Relaxed structures: Zr2WTiSe8

Sheets with different numbers of (001) layers were taken from layered Zr2WTiSe8, stacked as in the bulk. Indices refer to the conventional cell of the ordered crystal (C2/m). On the hexagonal axes of the simpler crystal in which Ti and Zr aren't told apart, (001) is of the type {0001}. Each sheet stands free in vacuum, and its atoms and in-plane lattice relaxed.

A sheet of Zr2WTiSe8 (C2/m), 1 layer, relaxed in rev-vdW-DF2 (Quantum ESPRESSO):
12
Lattice="7.16 0 0 -3.58 6.2069 0 0 0 16.3148" pbc="T T F"
Se 0 1.994 6.51
Se 3.58 1.992 6.525
Se -1.796 5.248 6.566
Se 1.796 5.248 6.566
W 0 0 8.157
Ti 3.58 0 8.157
Zr -1.79 3.103 8.157
Zr 1.79 3.103 8.157
Se 1.784 0.958 9.749
Se 5.376 0.958 9.749
Se 0 4.215 9.789
Se 3.58 4.213 9.805

A sheet of Zr2WTiSe8 (C2/m), 2 layers, relaxed in rev-vdW-DF2 (Quantum ESPRESSO):
24
Lattice="7.1563 0 0 -3.5781 6.2052 0 0 0 22.4341" pbc="T T F"
Se 0 1.987 6.493
Se 3.578 1.986 6.507
Se -1.797 5.248 6.551
Se 1.797 5.248 6.551
Zr -1.789 3.102 8.137
Zr 1.789 3.102 8.137
Ti 0 6.198 8.146
W 3.578 6.203 8.161
Se 1.78 0.961 9.738
Se 5.376 0.961 9.738
Se 0 4.209 9.769
Se 3.578 4.208 9.796
Se 0 2.002 12.639
Se 3.578 2 12.665
Se -1.798 5.249 12.696
Se 1.798 5.249 12.696
W 0 0.006 14.273
Ti 3.578 0.011 14.288
Zr -1.789 3.108 14.298
Zr 1.789 3.108 14.298
Se 1.781 0.961 15.883
Se 5.375 0.961 15.883
Se 0 4.223 15.927
Se 3.578 4.223 15.941
